Relaxed structures: Zr6AlC4

One point defect at a time was put into Zr6AlC4: C vacancy (site 1 of 2); Al vacancy. The perfect cell has 44 atoms. Its lattice was held, and the atoms relaxed.

Zr6AlC4 (P21/m), relaxed in r2SCAN:
{"group": "P2_1/m", "cell": {"a": 3.39, "b": 17.744, "c": 5.881, "beta": 106.75}, "sites": [["Al", "2e", 0.1606, 0.75, 0.3214], ["C", "4f", 0.089, 0.1217, 0.1782], ["C", "4f", 0.3611, 0.0396, 0.7222], ["Zr", "2a", 0, 0, 0], ["Zr", "2e", 0.1443, 0.25, 0.2887], ["Zr", "4f", 0.2744, 0.5779, 0.5488], ["Zr", "4f", 0.4629, 0.1483, 0.9259]]}

Zr6AlC4 (P21/m), relaxed in PBEsol:
{"group": "P2_1/m", "cell": {"a": 3.356, "b": 17.601, "c": 5.828, "beta": 106.73}, "sites": [["Al", "2e", 0.1604, 0.75, 0.321], ["C", "4f", 0.0898, 0.1219, 0.1797], ["C", "4f", 0.3614, 0.0395, 0.7227], ["Zr", "2a", 0, 0, 0], ["Zr", "2e", 0.1444, 0.25, 0.2887], ["Zr", "4f", 0.274, 0.578, 0.548], ["Zr", "4f", 0.463, 0.1481, 0.926]]}

A neutral C vacancy (site 1 of 2) in Zr6AlC4 (P21/m), 44-atom cell, relaxed in r2SCAN:
43
Lattice="-1.6948 5.6314 0 6.7791 0 0 -3.3895 0 -17.7443" pbc="T T T"
C -3.391 4.067 -17.018
C 0.01 4.09 -17.048
Zr -1.615 2.63 -16.383
Zr 1.628 2.635 -16.377
C 0.004 1.073 -15.595
Zr -3.334 5.228 -15.116
Zr -0.057 5.235 -15.093
Al -1.732 3.791 -13.361
Al 1.724 3.855 -13.389
Zr 0.024 1.646 -13.31
Zr 3.356 1.597 -13.202
Zr -3.384 5.183 -11.497
Zr -0.013 5.174 -11.507
C -0.002 0.974 -11.032
C 3.384 0.968 -11.029
Zr -1.695 2.517 -10.243
Zr 1.689 2.515 -10.24
C -0.003 4.037 -9.572
C 3.388 4.043 -9.568
Zr -1.695 5.607 -8.868
Zr 1.691 5.602 -8.866
C -1.696 1.542 -8.165
C 1.692 1.542 -8.168
Zr -0.003 3.07 -7.48
Zr 3.39 3.07 -7.48
C -1.695 4.61 -6.709
C 1.693 4.609 -6.706
Zr 1.694 0.403 -6.238
Zr 5.084 0.4 -6.238
Al -0.001 1.803 -4.441
Al 3.393 1.817 -4.446
Zr -1.689 4.011 -4.419
Zr 1.69 4.001 -4.426
Zr 1.71 0.428 -2.634
Zr 5.074 0.432 -2.637
C 1.696 4.639 -2.159
C -1.692 4.648 -2.146
Zr 0.007 3.094 -1.375
Zr 3.39 3.103 -1.412
C 1.688 1.577 -0.695
C 5.095 1.581 -0.699
Zr -1.695 5.613 -0.057
Zr 3.398 0.052 -0.005

A neutral C vacancy (site 1 of 2) in Zr6AlC4 (P21/m), 44-atom cell, relaxed in PBEsol:
43
Lattice="-1.6782 5.5812 0 6.7126 0 0 -3.3563 0 -17.6011" pbc="T T T"
C -3.357 4.037 -16.881
C 0.009 4.059 -16.913
Zr -1.604 2.609 -16.252
Zr 1.616 2.61 -16.246
C 0.003 1.072 -15.464
Zr -3.308 5.194 -14.998
Zr -0.052 5.192 -14.979
Al -1.719 3.759 -13.253
Al 1.71 3.823 -13.277
Zr 0.025 1.633 -13.2
Zr 3.32 1.578 -13.103
Zr -3.352 5.139 -11.4
Zr -0.011 5.127 -11.41
C -0.001 0.973 -10.947
C 3.35 0.966 -10.939
Zr -1.679 2.499 -10.163
Zr 1.674 2.496 -10.16
C -0.003 4.003 -9.491
C 3.355 4.008 -9.489
Zr -1.678 5.555 -8.796
Zr 1.674 5.552 -8.794
C -1.679 1.525 -8.102
C 1.676 1.525 -8.104
Zr -0.002 3.036 -7.421
Zr 3.357 3.036 -7.421
C -1.678 4.559 -6.652
C 1.677 4.557 -6.648
Zr 1.678 0.396 -6.191
Zr 5.034 0.394 -6.191
Al -0.001 1.784 -4.405
Al 3.361 1.797 -4.412
Zr -1.672 3.976 -4.382
Zr 1.674 3.966 -4.389
Zr 1.691 0.425 -2.608
Zr 5.026 0.427 -2.61
C -1.675 4.598 -2.134
C 1.679 4.591 -2.144
Zr 0.005 3.067 -1.367
Zr 3.359 3.073 -1.398
C 1.672 1.564 -0.686
C 5.045 1.568 -0.69
Zr -1.677 5.568 -0.053
Zr 3.363 0.051 -0.005

A neutral Al vacancy in Zr6AlC4 (P21/m), 44-atom cell, relaxed in r2SCAN:
{"group": "Cm", "cell": {"a": 6.779, "b": 35.489, "c": 5.881, "beta": 106.75}, "sites": [["Al", "2a", 0.4527, 0.5, 0.3218], ["Al", "4b", 0.2954, 0.25, 0.6813], ["C", "4b", 0.0558, 0.356, 0.7235], ["C", "4b", 0.056, 0.1439, 0.7234], ["C", "4b", 0.1942, 0.3959, 0.2794], ["C", "4b", 0.1953, 0.1038, 0.2784], ["C", "4b", 0.3306, 0.4369, 0.8263], ["C", "4b", 0.3311, 0.0622, 0.8206], ["C", "4b", 0.4198, 0.1853, 0.1793], ["C", "4b", 0.4202, 0.3147, 0.1797], ["Zr", "2a", 0.2838, 0.5, 0.6939], ["Zr", "2a", 0.3126, 0, 0.6711], ["Zr", "4b", 0.0118, 0.0852, 0.5496], ["Zr", "4b", 0.0143, 0.4132, 0.5533], ["Zr", "4b", 0.1065, 0.1985, 0.9268], ["Zr", "4b", 0.1071, 0.3014, 0.9272], ["Zr", "4b", 0.1383, 0.4512, 0.0766], ["Zr", "4b", 0.1468, 0.0484, 0.0725], ["Zr", "4b", 0.237, 0.1634, 0.451], ["Zr", "4b", 0.2389, 0.3365, 0.4518], ["Zr", "4b", 0.3752, 0.124, 0.0028], ["Zr", "4b", 0.3763, 0.3764, 0.0038], ["Zr", "4b", 0.4472, 0.25, 0.2886]]}

A neutral Al vacancy in Zr6AlC4 (P21/m), 44-atom cell, relaxed in PBEsol:
{"group": "Cm", "cell": {"a": 6.713, "b": 35.202, "c": 5.828, "beta": 106.73}, "sites": [["Al", "2a", 0.4529, 0.5, 0.3236], ["Al", "4b", 0.2955, 0.25, 0.6821], ["C", "4b", 0.0559, 0.3561, 0.724], ["C", "4b", 0.056, 0.1437, 0.7238], ["C", "4b", 0.1941, 0.3959, 0.2788], ["C", "4b", 0.1952, 0.1036, 0.2778], ["C", "4b", 0.3303, 0.4371, 0.8251], ["C", "4b", 0.3307, 0.062, 0.8186], ["C", "4b", 0.4201, 0.1853, 0.1807], ["C", "4b", 0.4205, 0.3147, 0.1808], ["Zr", "2a", 0.2813, 0.5, 0.6931], ["Zr", "2a", 0.3148, 0, 0.671], ["Zr", "4b", 0.0115, 0.085, 0.5489], ["Zr", "4b", 0.0141, 0.4135, 0.5524], ["Zr", "4b", 0.1065, 0.1983, 0.9267], ["Zr", "4b", 0.107, 0.3016, 0.9271], ["Zr", "4b", 0.1382, 0.4512, 0.0775], ["Zr", "4b", 0.1474, 0.0484, 0.0729], ["Zr", "4b", 0.2372, 0.1632, 0.4516], ["Zr", "4b", 0.239, 0.3367, 0.4526], ["Zr", "4b", 0.3752, 0.1239, 0.0024], ["Zr", "4b", 0.3762, 0.3765, 0.0036], ["Zr", "4b", 0.4471, 0.25, 0.2881]]}
